Relaxed structures: Ni5Si

Biaxial strain was applied to Ni5Si in the (001) plane. Positive strain is tensile. The atoms and the rest of the lattice relaxed, so that the only stress is the imposed one.

Ni5Si (Cmmm), spin-polarized, relaxed in PBEsol (GPAW):
{"group": "Cmmm", "cell": {"a": 3.502, "b": 10.235, "c": 3.481}, "sites": [["Ni", "2a", 0, 0, 0], ["Ni", "4i", 0, 0.3343, 0], ["Ni", "4j", 0, 0.164, 0.5], ["Si", "2c", 0, 0.5, 0.5]]}

Ni5Si (Cmmm), -0.8% biaxial strain in the (001) plane, spin-polarized, relaxed in PBEsol (GPAW):
{"group": "Cmmm", "cell": {"a": 3.474, "b": 10.153, "c": 3.517}, "sites": [["Ni", "2a", 0, 0, 0], ["Ni", "4i", 0, 0.334, 0], ["Ni", "4j", 0, 0.1637, 0.5], ["Si", "2c", 0, 0.5, 0.5]]}

Ni5Si (Cmmm), +0.8% biaxial strain in the (001) plane, spin-polarized, relaxed in PBEsol (GPAW):
{"group": "Cmmm", "cell": {"a": 3.53, "b": 10.317, "c": 3.444}, "sites": [["Ni", "2a", 0, 0, 0], ["Ni", "4i", 0, 0.3346, 0], ["Ni", "4j", 0, 0.1644, 0.5], ["Si", "2c", 0, 0.5, 0.5]]}

Ni5Si (Cmmm), +1.6% biaxial strain in the (001) plane, spin-polarized, relaxed in PBEsol (GPAW):
{"group": "Cmmm", "cell": {"a": 3.558, "b": 10.399, "c": 3.406}, "sites": [["Ni", "2a", 0, 0, 0], ["Ni", "4i", 0, 0.3349, 0], ["Ni", "4j", 0, 0.1648, 0.5], ["Si", "2c", 0, 0.5, 0.5]]}

Ni5Si (Cmmm), +1.6% biaxial strain in the (001) plane, other dimensions held, spin-polarized, relaxed in PBEsol (GPAW):
{"group": "Cmmm", "cell": {"a": 3.558, "b": 10.399, "c": 3.481}, "sites": [["Ni", "2a", 0, 0, 0], ["Ni", "4i", 0, 0.3346, 0], ["Ni", "4j", 0, 0.1641, 0.5], ["Si", "2c", 0, 0.5, 0.5]]}
